Nb3CN2 (Immm)

The starting structure is that of NbN (Fm-3m), with 1/3 of the N replaced by C in one ordered arrangement.

How was it computed?
The geometry is from PBEsol (Quantum ESPRESSO, 40 Ry cutoff) under symmetry constraints. Values from the machine-learned potential PET-MAD-S 1.6 follow a separate relaxation.

Computing times, on virtual CPUs of a shared server
Method | k-points | One run
PBEsol (Quantum ESPRESSO) | 13×13×13 | 87 s on 8 CPUs
PET-MAD-S 1.6 | n/a | under 1 s on 1 CPU
One run is the wall time to compute the 6-atom cell from scratch, at fixed geometry with those k-points, plus any analysis of its bands, orbitals and charges, which differs between methods.

The density of states is a broadened average over interpolated bands, and can be 20% or more from the value at the Fermi level itself. The formation energy's elemental references include diamond-cubic C.

Where are the atoms?
The crystal is orthorhombic (Immm). Its primitive cell in fractional coordinates:
a, b, c = 3.106, 4.389, 5.421 Å; α, β, γ = 113.88°, 106.64°, 90°
C 0 0 0
N 0.3307 0.3307 0.6615
N 0.6693 0.6693 0.3385
Nb 0 0.5 0
Nb 0.3419 0.8419 0.6838
Nb 0.6581 0.1581 0.3162

What does the calculation predict?
Property | Method and value
Formation energy (eV/atom) | PBEsol gives −1.041, PET-MAD-S 1.6 gives −1.026
Volume per atom (Å³) | PBEsol gives 10.70, PET-MAD-S 1.6 gives 11.07
Bulk modulus (GPa) | PET-MAD-S 1.6 gives 274
Density of states at E_F (states/eV per atom) | PBEsol gives 0.41

It has no band gap in PBEsol, and the states at the Fermi level are mainly Nb d.

What is known of its stability?
At 0 K, PET-MAD-S 1.6 finds it unstable, with imaginary vibration at the zone centre (down to 65i cm⁻¹).